Relaxed structures: AlBN2

In AlBN2, every N atom was replaced by P, As or Sb. Each began in the structure of AlBN2, and the atoms and the lattice relaxed within its symmetry.

AlBP2 (P-6m2), unstable to distortion according to a learned potential, relaxed in PBE+D3(BJ) (VASP):
{"group": "P-6m2", "cell": {"a": 3.624, "c": 8.074}, "sites": [["Al", "1c", "1/3", "2/3", 0], ["B", "1b", 0, 0, 0.5], ["P", "1e", "2/3", "1/3", 0], ["P", "1f", "2/3", "1/3", 0.5]]}

AlBAs2 (P-6m2), unstable to distortion according to a learned potential, relaxed in PBE+D3(BJ) (VASP):
{"group": "P-6m2", "cell": {"a": 3.787, "c": 8.095}, "sites": [["Al", "1c", "1/3", "2/3", 0], ["As", "1e", "2/3", "1/3", 0], ["As", "1f", "2/3", "1/3", 0.5], ["B", "1b", 0, 0, 0.5]]}

AlBSb2 (P-6m2), unstable to distortion according to a learned potential, relaxed in PBE+D3(BJ) (VASP) (doubtful):
{"group": "P-6m2", "cell": {"a": 4.145, "c": 7.829}, "sites": [["Al", "1c", "1/3", "2/3", 0], ["B", "1b", 0, 0, 0.5], ["Sb", "1e", "2/3", "1/3", 0], ["Sb", "1f", "2/3", "1/3", 0.5]]}
